Relaxed structures: Si3C2Sn

Hydrostatic pressure was applied to Si3C2Sn. The atoms and the lattice relaxed at each pressure.

Si3C2Sn (P3m1), unstable to distortion according to a learned potential, relaxed in rev-vdW-DF2 (VASP):
{"group": "P3m1", "cell": {"a": 3.08, "c": 11.132}, "sites": [["C", "1a", 0, 0, 0.6979], ["C", "1c", "2/3", "1/3", 0.4706], ["Si", "1a", 0, 0, 0.5273], ["Si", "1b", "1/3", "2/3", 0.7548], ["Si", "1c", "2/3", "1/3", 0.3], ["Sn", "1b", "1/3", "2/3", 0.9995]]}

Si3C2Sn (P3m1), at 2 GPa, relaxed in rev-vdW-DF2 (VASP):
{"group": "P3m1", "cell": {"a": 3.064, "c": 10.869}, "sites": [["C", "1a", 0, 0, 0.6996], ["C", "1c", "2/3", "1/3", 0.4675], ["Si", "1a", 0, 0, 0.5252], ["Si", "1b", "1/3", "2/3", 0.7577], ["Si", "1c", "2/3", "1/3", 0.293], ["Sn", "1b", "1/3", "2/3", 0.0069]]}

Si3C2Sn (P3m1), at 4 GPa, relaxed in rev-vdW-DF2 (VASP):
{"group": "P3m1", "cell": {"a": 3.051, "c": 10.618}, "sites": [["C", "1a", 0, 0, 0.7014], ["C", "1c", "2/3", "1/3", 0.4646], ["Si", "1a", 0, 0, 0.5232], ["Si", "1b", "1/3", "2/3", 0.7607], ["Si", "1c", "2/3", "1/3", 0.286], ["Sn", "1b", "1/3", "2/3", 0.0142]]}

Si3C2Sn (P3m1), at 6 GPa, relaxed in rev-vdW-DF2 (VASP):
{"group": "P3m1", "cell": {"a": 3.041, "c": 10.43}, "sites": [["C", "1a", 0, 0, 0.7027], ["C", "1c", "2/3", "1/3", 0.4625], ["Si", "1a", 0, 0, 0.5217], ["Si", "1b", "1/3", "2/3", 0.763], ["Si", "1c", "2/3", "1/3", 0.2807], ["Sn", "1b", "1/3", "2/3", 0.0193]]}
